Relaxed structures: In2O3

The outermost plane of In on both faces of a (0001) film of In2O3 was replaced by Sc, Ga or Y. The film has 20 atoms in its cell. They relaxed, at the in-plane lattice that an earlier step gave it.

A (0001) film of In2O3, about 10 Å thick, relaxed in PBE (Quantum ESPRESSO):
20
Lattice="5.5642 0 0 -2.7821 4.8188 0 0 0 22.1426" pbc="T T F"
In 2.782 1.606 7.289
O -0.782 1.496 7.352
O 1.878 3.393 7.352
O -1.095 4.748 7.352
In 0 3.213 8.271
In 0 0 8.769
O 0.873 1.753 9.801
O -1.701 3.187 9.801
O 0.828 4.698 9.801
In 2.782 1.606 10.809
In 0 3.213 11.333
O 1.954 0.12 12.341
O 4.483 1.632 12.341
O 1.909 3.066 12.341
In 0 0 13.374
In 2.782 1.606 13.871
O 3.877 0.07 14.791
O 0.904 1.426 14.791
O 3.565 3.323 14.791
In 0 3.213 14.854

A (0001) film of In2O3, about 10 Å thick, with Sc for the outermost In, relaxed in PBE (Quantum ESPRESSO):
20
Lattice="5.5642 0 0 -2.7821 4.8188 0 0 0 20.5636" pbc="T T F"
O 1.737 0.107 6.633
O 4.603 1.451 6.633
In 0 3.213 6.595
O 2.006 3.261 6.633
Sc 2.782 1.606 7.503
In 0 0 7.999
O 3.587 0.122 8.998
O 1.094 1.652 8.998
O 3.665 3.045 8.998
In 0 3.213 10.031
In 2.782 1.606 10.533
O -0.883 1.773 11.566
O 1.688 3.167 11.566
O -0.805 4.697 11.566
In 0 0 12.565
Sc 0 3.213 13.06
O 0.776 1.558 13.93
O -1.821 3.368 13.93
O 1.045 4.712 13.93
In 2.782 1.606 13.969

A (0001) film of In2O3, about 10 Å thick, with Ga for the outermost In, relaxed in PBE (Quantum ESPRESSO):
20
Lattice="5.5642 0 0 -2.7821 4.8188 0 0 0 20.5636" pbc="T T F"
O 1.787 0.088 6.652
O 4.594 1.503 6.652
Ga 2.782 1.606 6.672
O 1.965 3.227 6.652
In 0 3.213 7.471
In 0 0 8.003
O 0.845 1.755 9.026
O -1.685 3.21 9.026
O 0.84 4.673 9.026
In 2.782 1.606 10.004
In 0 3.213 10.559
O 1.942 0.146 11.538
O 4.467 1.609 11.538
O 1.937 3.064 11.538
In 0 0 12.561
In 2.782 1.606 13.093
O 0.817 1.591 13.911
Ga 0 3.213 13.892
O -1.812 3.316 13.911
O 0.996 4.73 13.911

A (0001) film of In2O3, about 10 Å thick, with Y for the outermost In, relaxed in PBE (Quantum ESPRESSO):
20
Lattice="5.5642 0 0 -2.7821 4.8188 0 0 0 20.5636" pbc="T T F"
Y 2.782 1.606 6.064
O -0.775 1.523 6.549
O 1.851 3.386 6.549
O -1.076 4.729 6.549
In 0 3.213 7.547
In 0 0 7.961
O 0.853 1.745 9.024
O -1.697 3.208 9.024
O 0.844 4.685 9.024
In 2.782 1.606 9.969
In 0 3.213 10.595
O 1.938 0.134 11.54
O 4.48 1.611 11.54
O 1.929 3.074 11.54
In 0 0 12.603
In 2.782 1.606 13.017
O 3.858 0.09 14.015
O 0.931 1.433 14.015
O 3.557 3.296 14.015
Y 0 3.213 14.5
